Relaxed structures: HfTa3Cr2C6

In HfTa3Cr2C6, the spins of the Cr atoms were started parallel, alternating in sign from one plane of Cr to the next, or absent. Indices refer to the conventional cell of the ordered crystal (C2). The atoms, the lattice and the sizes of the moments relaxed in each state.

HfTa3Cr2C6 (C2), spins alternating (001) planes, relaxed in PBEsol (VASP):
{"group": "C2", "cell": {"a": 5.374, "b": 9.268, "c": 5.363, "beta": 109.4}, "sites": [["C", "4c", 0.2455, 0.3399, 0.7455], ["C", "4c", 0.2459, 0.1631, 0.2518], ["C", "4c", 0.2471, 0.9977, 0.7466], ["Cr", "2a", 0, 0.0008, 0], ["Cr", "2b", 0, 0.4995, 0.5], ["Hf", "2a", 0, 0.6659, 0], ["Ta", "2a", 0, 0.3363, 0], ["Ta", "2b", 0, 0.1624, 0.5], ["Ta", "2b", 0, 0.8338, 0.5]]}

HfTa3Cr2C6 (C2), no spin, relaxed in PBEsol (VASP):
{"group": "C2", "cell": {"a": 5.374, "b": 9.169, "c": 5.37, "beta": 109.68}, "sites": [["C", "4c", 0.244, 0.3421, 0.744], ["C", "4c", 0.2446, 0.1603, 0.2497], ["C", "4c", 0.2466, 0.9974, 0.7468], ["Cr", "2a", 0, 0.0148, 0], ["Cr", "2b", 0, 0.4889, 0.5], ["Hf", "2a", 0, 0.6699, 0], ["Ta", "2a", 0, 0.3378, 0], ["Ta", "2b", 0, 0.161, 0.5], ["Ta", "2b", 0, 0.8282, 0.5]]}
